RbAgC2N2 (R-3m)

RbAgC2N2 was modelled from NaAgC2N2 (C2/c) by replacing Na by Rb.

Method
VASP relaxed the cell in r2SCAN, with PBE PAW potentials (C, N, Rb_sv, Ag), a 520 eV cutoff, Gaussian smearing of 0.02 eV. That geometry also served for the hybrid HSE06 (Quantum ESPRESSO).

Computing times, on virtual CPUs of a shared Intel Xeon server
Method | k-points | One run
r2SCAN (VASP) | 7×7×7 | not given
LAK (VASP) | 7×7×7 | not given
TASK (VASP) | 7×7×7 | not given
HSE06 (Quantum ESPRESSO) | 4×4×4 | 27 min on 16 CPUs
RS-DDH (VASP) | 4×4×4 | not given
One run is the wall time to compute the 6-atom cell from scratch, at fixed geometry with those k-points, plus any analysis of its bands, orbitals and charges, which differs between methods. One run of RS-DDH (VASP) leaves out the run for its permittivity.

The HSE06 k-mesh misses a band edge, which was reached by a step of 0.12 eV along the r2SCAN bands. The formation energy's elemental references include diamond-cubic C. Optical values are for the mean permittivity over polarisations, from direct transitions, broadened by 0.1 eV or more, and lack excitons, local fields and phonons. They have a k-mesh of their own (12×12×12), which can leave them a few per cent off. For HSE06 they come from the transitions of r2SCAN, all moved by the difference between the direct gaps, which can jump by a few tenths of an eV where that gap changes its k-point or its bands. The onset of absorption is not the band gap. In tests on known crystals, it was typically 23% too low in PBEsol and 8% too low in r2SCAN, but 9% too high with the hybrid HSE06.

Properties
Band gap (eV): r2SCAN gives 3.96, HSE06 gives 4.96
Formation energy (eV/atom): r2SCAN gives −0.083
Volume per atom (Å³): r2SCAN gives 26.88
Onset of strong absorption (10 per μm), in eV: r2SCAN gives 4.10, HSE06 gives 5.08

In r2SCAN the gap is indirect; the valence edge is mainly Ag d and Ag s; the conduction edge is mainly N p and Ag p. Local-orbital LDA in the program SIESTA disagrees on the volume per atom, giving 23.11 Å³. LDA in the program Quantum ESPRESSO disagrees on the volume per atom, giving 23.27 Å³.

Stability
At 0 K, PBEsol in the program VASP finds no imaginary vibration at the zone centre, though the machine-learned potential PET-MAD-S 1.6 finds almost no stiffness against one strain.

Structure
The crystal is trigonal (R-3m). Its primitive cell in JSON:
{"lattice_angstrom": [[-3.8217, -2.2133, -0.3], [0.0, -4.4265, 0.0], [-3.2917, 0.0, 9.2768]], "species": ["C", "C", "N", "N", "Rb", "Ag"], "fractional": [[0.3579, 0.5711, 0.2132], [0.6421, 0.4289, 0.7868], [0.276, 0.612, 0.3361], [0.724, 0.388, 0.6639], [0.5, 0.0, 0.5], [0.5, 0.5, 0.0]]}